Relaxed structures: BaLaAlO4

In BaLaAlO4, every La atom was replaced by Y, In or Pr. Each began in the structure of BaLaAlO4, and the atoms and the lattice relaxed within its symmetry.

BaLaAlO4 (I4mm), relaxed in WC (Quantum ESPRESSO):
{"group": "I4mm", "cell": {"a": 3.837, "c": 12.727}, "sites": [["Al", "2a", 0, 0, 0.3564], ["Ba", "2a", 0, 0, 0.0001], ["La", "2a", 0, 0, 0.7162], ["O", "2a", 0, 0, 0.2004], ["O", "2a", 0, 0, 0.5174], ["O", "4b", 0, 0.5, 0.3465]]}

BaLaAlO4 (I4mm), relaxed in SCAN+rVV10 (VASP):
{"group": "I4mm", "cell": {"a": 3.837, "c": 12.763}, "sites": [["Al", "2a", 0, 0, 0.3563], ["Ba", "2a", 0, 0, 0.0008], ["La", "2a", 0, 0, 0.7172], ["O", "2a", 0, 0, 0.2016], ["O", "2a", 0, 0, 0.5152], ["O", "4b", 0, 0.5, 0.3461]]}

BaLaAlO4 (I4mm), relaxed in ωB97X (VASP):
{"group": "I4mm", "cell": {"a": 3.867, "c": 12.96}, "sites": [["Al", "2a", 0, 0, 0.3561], ["Ba", "2a", 0, 0, 0.0005], ["La", "2a", 0, 0, 0.718], ["O", "2a", 0, 0, 0.2014], ["O", "2a", 0, 0, 0.5156], ["O", "4b", 0, 0.5, 0.3459]]}

BaLaAlO4 (I4mm), relaxed in HSE06 (VASP):
{"group": "I4mm", "cell": {"a": 3.84, "c": 12.78}, "sites": [["Al", "2a", 0, 0, 0.3566], ["Ba", "2a", 0, 0, 0.0005], ["La", "2a", 0, 0, 0.7182], ["O", "2a", 0, 0, 0.2012], ["O", "2a", 0, 0, 0.5151], ["O", "4b", 0, 0.5, 0.3459]]}

BaLaAlO4 (I4mm), relaxed in vdW-DF-cx (SIESTA):
{"group": "I4mm", "cell": {"a": 3.844, "c": 12.795}, "sites": [["Al", "2a", 0, 0, 0.3558], ["Ba", "2a", 0, 0, 0.0001], ["La", "2a", 0, 0, 0.7158], ["O", "2a", 0, 0, 0.2004], ["O", "2a", 0, 0, 0.5186], ["O", "4b", 0, 0.5, 0.3464]]}

BaYAlO4 (I4mm), unstable to distortion according to a learned potential, relaxed in r2SCAN (VASP):
{"group": "I4mm", "cell": {"a": 3.692, "c": 13.625}, "sites": [["Al", "2a", 0, 0, 0.3291], ["Ba", "2a", 0, 0, 0.0037], ["O", "2a", 0, 0, 0.1965], ["O", "2a", 0, 0, 0.5586], ["O", "4b", 0, 0.5, 0.3397], ["Y", "2a", 0, 0, 0.716]]}

BaYAlO4 (I4mm), unstable to distortion according to a learned potential, relaxed in SCAN+rVV10 (VASP):
{"group": "I4mm", "cell": {"a": 3.682, "c": 13.53}, "sites": [["Al", "2a", 0, 0, 0.3304], ["Ba", "2a", 0, 0, 0.0033], ["O", "2a", 0, 0, 0.1967], ["O", "2a", 0, 0, 0.5571], ["O", "4b", 0, 0.5, 0.3401], ["Y", "2a", 0, 0, 0.7158]]}

BaYAlO4 (I4mm), unstable to distortion according to a learned potential, relaxed in HSE06 (VASP):
{"group": "I4mm", "cell": {"a": 3.688, "c": 13.587}, "sites": [["Al", "2a", 0, 0, 0.3288], ["Ba", "2a", 0, 0, 0.0042], ["O", "2a", 0, 0, 0.1962], ["O", "2a", 0, 0, 0.5591], ["O", "4b", 0, 0.5, 0.3395], ["Y", "2a", 0, 0, 0.7162]]}

BaInAlO4 (I4mm), unstable to distortion according to a learned potential, relaxed in WC (Quantum ESPRESSO):
{"group": "I4mm", "cell": {"a": 3.695, "c": 13.298}, "sites": [["Al", "2a", 0, 0, 0.3261], ["Ba", "2a", 0, 0, 0.0045], ["In", "2a", 0, 0, 0.7156], ["O", "2a", 0, 0, 0.193], ["O", "2a", 0, 0, 0.561], ["O", "4b", 0, 0.5, 0.3416]]}

BaInAlO4 (I4mm), unstable to distortion according to a learned potential, relaxed in r2SCAN (VASP):
{"group": "I4mm", "cell": {"a": 3.688, "c": 13.483}, "sites": [["Al", "2a", 0, 0, 0.3239], ["Ba", "2a", 0, 0, 0.0059], ["In", "2a", 0, 0, 0.7168], ["O", "2a", 0, 0, 0.1937], ["O", "2a", 0, 0, 0.5643], ["O", "4b", 0, 0.5, 0.3394]]}

BaInAlO4 (I4mm), unstable to distortion according to a learned potential, relaxed in SCAN+rVV10 (VASP):
{"group": "I4mm", "cell": {"a": 3.677, "c": 13.409}, "sites": [["Al", "2a", 0, 0, 0.3248], ["Ba", "2a", 0, 0, 0.0052], ["In", "2a", 0, 0, 0.7163], ["O", "2a", 0, 0, 0.1939], ["O", "2a", 0, 0, 0.5634], ["O", "4b", 0, 0.5, 0.34]]}

BaInAlO4 (I4mm), unstable to distortion according to a learned potential, relaxed in HSE06 (VASP):
{"group": "I4mm", "cell": {"a": 3.687, "c": 13.437}, "sites": [["Al", "2a", 0, 0, 0.3235], ["Ba", "2a", 0, 0, 0.0067], ["In", "2a", 0, 0, 0.7172], ["O", "2a", 0, 0, 0.1933], ["O", "2a", 0, 0, 0.565], ["O", "4b", 0, 0.5, 0.3389]]}

BaInAlO4 (I4mm), unstable to distortion according to a learned potential, relaxed in vdW-DF-cx (SIESTA):
{"group": "I4mm", "cell": {"a": 3.714, "c": 13.32}, "sites": [["Al", "2a", 0, 0, 0.3273], ["Ba", "2a", 0, 0, 0.0042], ["In", "2a", 0, 0, 0.7153], ["O", "2a", 0, 0, 0.1935], ["O", "2a", 0, 0, 0.5588], ["O", "4b", 0, 0.5, 0.3422]]}

BaPrAlO4 (I4mm), spin-polarized, relaxed in SCAN+rVV10 (VASP):
{"group": "I4mm", "cell": {"a": 3.81, "c": 12.687}, "sites": [["Al", "2a", 0, 0, 0.3554], ["Ba", "2a", 0, 0, 0.0012], ["O", "2a", 0, 0, 0.2017], ["O", "2a", 0, 0, 0.5177], ["O", "4b", 0, 0.5, 0.345], ["Pr", "2a", 0, 0, 0.7173]]}

BaPrAlO4 (I4mm), spin-polarized, relaxed in ωB97X (VASP):
{"group": "I4mm", "cell": {"a": 3.841, "c": 12.905}, "sites": [["Al", "2a", 0, 0, 0.3544], ["Ba", "2a", 0, 0, 0.0009], ["O", "2a", 0, 0, 0.2014], ["O", "2a", 0, 0, 0.519], ["O", "4b", 0, 0.5, 0.3448], ["Pr", "2a", 0, 0, 0.7181]]}

BaYAlO4 (I4mm), held on the lattice of BaLaAlO4, relaxed in PBEsol (VASP):
{"group": "I4mm", "cell": {"a": 3.831, "c": 12.705}, "sites": [["Al", "2a", 0, 0, 0.3395], ["Ba", "2a", 0, 0, 0.0021], ["O", "2a", 0, 0, 0.1965], ["O", "2a", 0, 0, 0.5457], ["O", "4b", 0, 0.5, 0.3412], ["Y", "2a", 0, 0, 0.7172]]}

BaYAlO4 (I4mm), held on the lattice of BaLaAlO4, relaxed in r2SCAN (VASP):
{"group": "I4mm", "cell": {"a": 3.848, "c": 12.817}, "sites": [["Al", "2a", 0, 0, 0.3366], ["Ba", "2a", 0, 0, 0.0022], ["O", "2a", 0, 0, 0.1967], ["O", "2a", 0, 0, 0.5485], ["O", "4b", 0, 0.5, 0.341], ["Y", "2a", 0, 0, 0.7174]]}

BaYAlO4 (I4mm), held on the lattice of BaLaAlO4, relaxed in SCAN+rVV10 (VASP):
{"group": "I4mm", "cell": {"a": 3.837, "c": 12.765}, "sites": [["Al", "2a", 0, 0, 0.3373], ["Ba", "2a", 0, 0, 0.0022], ["O", "2a", 0, 0, 0.1967], ["O", "2a", 0, 0, 0.5476], ["O", "4b", 0, 0.5, 0.3411], ["Y", "2a", 0, 0, 0.7174]]}

BaYAlO4 (I4mm), held on the lattice of BaLaAlO4, relaxed in HSE06 (VASP):
{"group": "I4mm", "cell": {"a": 3.84, "c": 12.783}, "sites": [["Al", "2a", 0, 0, 0.3363], ["Ba", "2a", 0, 0, 0.0024], ["O", "2a", 0, 0, 0.1963], ["O", "2a", 0, 0, 0.5492], ["O", "4b", 0, 0.5, 0.3409], ["Y", "2a", 0, 0, 0.7175]]}
